Relaxed structures: TiTaO4

In TiTaO4 at 5 GPa, every Ti atom was replaced by Al, V or Ga. Each began in the structure of TiTaO4, and the atoms and the lattice relaxed at 5 GPa within its symmetry.

VTaO4 (Cmc21), at 5 GPa, spin-polarized, relaxed in PBEsol (VASP):
{"group": "Cmc2_1", "cell": {"a": 3.48, "b": 15.736, "c": 4.759}, "sites": [["O", "4a", 0, 0.0957, 0.8943], ["O", "4a", 0, 0.2971, 0.4516], ["O", "4a", 0, 0.3155, 0.9519], ["O", "4a", 0, 0.4679, 0.8716], ["Ta", "4a", 0, 0.4136, 0.2276], ["V", "4a", 0, 0.2069, 0.1695]]}

GaTaO4 (Cmc21), at 5 GPa, relaxed in PBEsol (VASP):
{"group": "Cmc2_1", "cell": {"a": 3.678, "b": 15.796, "c": 4.952}, "sites": [["Ga", "4a", 0, 0.234, 0.0354], ["O", "4a", 0, 0.1196, 0.8674], ["O", "4a", 0, 0.2723, 0.4032], ["O", "4a", 0, 0.3492, 0.9258], ["O", "4a", 0, 0.4862, 0.5819], ["Ta", "4a", 0, 0.4122, 0.253]]}
